Relaxed structures: CuAlO2

In CuAlO2, one Cu atom in 8 was replaced by B, Sc or Zr. All runs used one cell of 32 atoms, in which the atoms and the lattice relaxed.

B substituting for Cu in CuAlO2 (P63/mmc), 1 in 8, relaxed in r2SCAN:
32
Lattice="5.7054 0 0 -2.8527 4.9372 0.0607 0 0.1386 11.3489" pbc="T T T"
O 0 1.544 0.885
O 2.853 1.556 0.977
O -1.422 4.034 0.969
O 1.422 4.034 0.969
Cu 2.853 1.708 2.827
Cu -1.3 3.891 2.855
Cu 1.3 3.891 2.855
B 0 2.374 3.38
O 0 1.788 4.593
O 2.853 1.798 4.723
O -1.451 4.249 4.773
O 1.451 4.249 4.773
Al 2.853 0.128 5.626
Al 0 0.093 5.677
Al -1.473 2.624 5.758
Al 1.473 2.624 5.758
O 1.403 0.957 6.598
O 4.303 0.957 6.598
O 0 3.383 6.637
O 2.853 3.413 6.716
Cu 1.427 0.922 8.492
Cu 4.279 0.922 8.492
Cu 0 3.383 8.526
Cu 2.853 3.385 8.588
O 1.448 0.891 10.335
O 4.257 0.891 10.335
O 0 3.379 10.364
O 2.853 3.358 10.419
Al 1.402 2.517 11.371
Al 4.304 2.517 11.371
Al 0 4.998 11.367
Al 2.853 5.018 11.405

B substituting for Cu in CuAlO2 (P63/mmc), 1 in 8, relaxed in PBEsol:
32
Lattice="5.7161 0 0 -2.858 4.9488 0.0532 0 0.1221 11.304" pbc="T T T"
Al 2.858 4.902 0.052
O 0 1.559 0.9
O 2.858 1.57 0.977
O -1.426 4.055 0.968
O 1.426 4.055 0.968
Cu 2.858 1.715 2.816
Cu -1.292 3.877 2.841
Cu 1.292 3.877 2.841
B 0 2.368 3.341
O 0 1.768 4.559
O 2.858 1.787 4.694
O -1.454 4.245 4.74
O 1.454 4.245 4.74
Al 2.858 0.112 5.603
Al 0 0.081 5.654
Al -1.474 2.616 5.727
Al 1.474 2.616 5.727
O 1.407 0.946 6.575
O 4.309 0.946 6.575
O 0 3.377 6.609
O 2.858 3.408 6.689
Cu 1.43 0.915 8.456
Cu 4.286 0.915 8.456
Cu 0 3.377 8.485
Cu 2.858 3.379 8.548
O 1.449 0.885 10.291
O 4.267 0.885 10.291
O 0 3.376 10.317
O 2.858 3.357 10.371
Al 1.404 2.516 11.325
Al 4.312 2.516 11.325
Al 0 5.002 11.317

Sc substituting for Cu in CuAlO2 (P63/mmc), 1 in 8, relaxed in r2SCAN:
{"group": "P-6m2", "cell": {"a": 5.701, "c": 11.483}, "sites": [["Al", "2h", "1/3", "2/3", 0.2514], ["Al", "6n", 0.3347, 0.1673, 0.2551], ["Cu", "1f", "2/3", "1/3", 0.5], ["Cu", "3j", 0.5014, 0.0029, 0], ["Cu", "3k", 0.1683, 0.3366, 0.5], ["O", "2g", 0, 0, 0.1743], ["O", "2i", "2/3", "1/3", 0.3379], ["O", "6n", 0.1678, 0.3356, 0.3377], ["O", "6n", 0.5005, 0.0009, 0.1683], ["Sc", "1a", 0, 0, 0]]}

Sc substituting for Cu in CuAlO2 (P63/mmc), 1 in 8, relaxed in PBEsol:
{"group": "P-6m2", "cell": {"a": 5.71, "c": 11.453}, "sites": [["Al", "2h", "1/3", "2/3", 0.2512], ["Al", "6n", 0.3348, 0.1674, 0.2551], ["Cu", "1f", "2/3", "1/3", 0.5], ["Cu", "3j", 0.5015, 0.003, 0], ["Cu", "3k", 0.1683, 0.3366, 0.5], ["O", "2g", 0, 0, 0.1736], ["O", "2i", "2/3", "1/3", 0.3383], ["O", "6n", 0.1678, 0.3357, 0.3381], ["O", "6n", 0.5005, 0.0011, 0.1677], ["Sc", "1a", 0, 0, 0]]}

Zr substituting for Cu in CuAlO2 (P63/mmc), 1 in 8, spin-polarized, relaxed in r2SCAN:
{"group": "P-6m2", "cell": {"a": 5.693, "c": 11.58}, "sites": [["Al", "2h", "1/3", "2/3", 0.2521], ["Al", "6n", 0.3366, 0.1683, 0.2575], ["Cu", "1f", "2/3", "1/3", 0.5], ["Cu", "3j", 0.502, 0.004, 0], ["Cu", "3k", 0.1681, 0.3362, 0.5], ["O", "2g", 0, 0, 0.1767], ["O", "2i", "2/3", "1/3", 0.3399], ["O", "6n", 0.1675, 0.335, 0.339], ["O", "6n", 0.5007, 0.0015, 0.1711], ["Zr", "1a", 0, 0, 0]]}

Zr substituting for Cu in CuAlO2 (P63/mmc), 1 in 8, spin-polarized, relaxed in PBEsol:
{"group": "P-6m2", "cell": {"a": 5.698, "c": 11.563}, "sites": [["Al", "2h", "1/3", "2/3", 0.2521], ["Al", "6n", 0.3369, 0.1685, 0.2577], ["Cu", "1f", "2/3", "1/3", 0.5], ["Cu", "3j", 0.502, 0.004, 0], ["Cu", "3k", 0.1679, 0.3357, 0.5], ["O", "2g", 0, 0, 0.1755], ["O", "2i", "2/3", "1/3", 0.3406], ["O", "6n", 0.1673, 0.3347, 0.3394], ["O", "6n", 0.5008, 0.0017, 0.1708], ["Zr", "1a", 0, 0, 0]]}
